Relaxed structures: Pb5S2I6

In Pb5S2I6, every S atom was replaced by Se or Te. Each began in the structure of Pb5S2I6, and the atoms and the lattice relaxed within its symmetry.

Pb5S2I6 (C2/m), relaxed in r2SCAN+rVV10 (VASP):
{"group": "C2/m", "cell": {"a": 14.436, "b": 4.457, "c": 14.669, "beta": 98.06}, "sites": [["I", "4i", 0.0731, 0.5, 0.6442], ["I", "4i", 0.1196, 0, 0.2035], ["I", "4i", 0.1365, 0.5, 0.9354], ["Pb", "2a", 0, 0, 0], ["Pb", "4i", 0.1272, 0, 0.4637], ["Pb", "4i", 0.216, 0, 0.7604], ["S", "4i", 0.219, 0.5, 0.4049]]}

Pb5S2I6 (C2/m), relaxed in rev-vdW-DF2 (Quantum ESPRESSO):
{"group": "C2/m", "cell": {"a": 14.46, "b": 4.457, "c": 14.715, "beta": 98.03}, "sites": [["I", "4i", 0.0727, 0.5, 0.6442], ["I", "4i", 0.1193, 0, 0.2037], ["I", "4i", 0.1373, 0.5, 0.9352], ["Pb", "2a", 0, 0, 0], ["Pb", "4i", 0.1266, 0, 0.4638], ["Pb", "4i", 0.2156, 0, 0.7611], ["S", "4i", 0.2191, 0.5, 0.4046]]}

Pb5Se2I6 (C2/m), relaxed in rev-vdW-DF2 (Quantum ESPRESSO):
{"group": "C2/m", "cell": {"a": 14.468, "b": 4.474, "c": 15.119, "beta": 98.51}, "sites": [["I", "4i", 0.0729, 0.5, 0.6495], ["I", "4i", 0.1223, 0, 0.1972], ["I", "4i", 0.1355, 0.5, 0.9348], ["Pb", "2a", 0, 0, 0], ["Pb", "4i", 0.1213, 0, 0.4691], ["Pb", "4i", 0.2133, 0, 0.7676], ["Se", "4i", 0.2153, 0.5, 0.3999]]}

Pb5Te2I6 (C2/m), relaxed in rev-vdW-DF2 (Quantum ESPRESSO):
{"group": "C2/m", "cell": {"a": 14.159, "b": 4.567, "c": 15.76, "beta": 92.79}, "sites": [["I", "4i", 0.0991, 0, 0.1899], ["I", "4i", 0.1022, 0.5, 0.6872], ["I", "4i", 0.1451, 0.5, 0.9441], ["Pb", "2a", 0, 0, 0], ["Pb", "4i", 0.1309, 0, 0.524], ["Pb", "4i", 0.2394, 0, 0.783], ["Te", "4i", 0.1705, 0.5, 0.3969]]}

Pb5Se2I6 (C2/m), held on the lattice of Pb5S2I6, relaxed in r2SCAN+rVV10 (VASP):
{"group": "C2/m", "cell": {"a": 14.436, "b": 4.456, "c": 14.672, "beta": 98.06}, "sites": [["I", "4i", 0.0736, 0.5, 0.6524], ["I", "4i", 0.1201, 0, 0.1995], ["I", "4i", 0.1382, 0.5, 0.9398], ["Pb", "2a", 0, 0, 0], ["Pb", "4i", 0.1205, 0, 0.4671], ["Pb", "4i", 0.215, 0, 0.7713], ["Se", "4i", 0.2167, 0.5, 0.4005]]}

Pb5Se2I6 (C2/m), held on the lattice of Pb5S2I6, relaxed in rev-vdW-DF2 (Quantum ESPRESSO):
{"group": "C2/m", "cell": {"a": 14.457, "b": 4.456, "c": 14.719, "beta": 98.02}, "sites": [["I", "4i", 0.0735, 0.5, 0.6528], ["I", "4i", 0.1194, 0, 0.2001], ["I", "4i", 0.1392, 0.5, 0.9401], ["Pb", "2a", 0, 0, 0], ["Pb", "4i", 0.1196, 0, 0.4669], ["Pb", "4i", 0.215, 0, 0.7723], ["Se", "4i", 0.2171, 0.5, 0.4004]]}
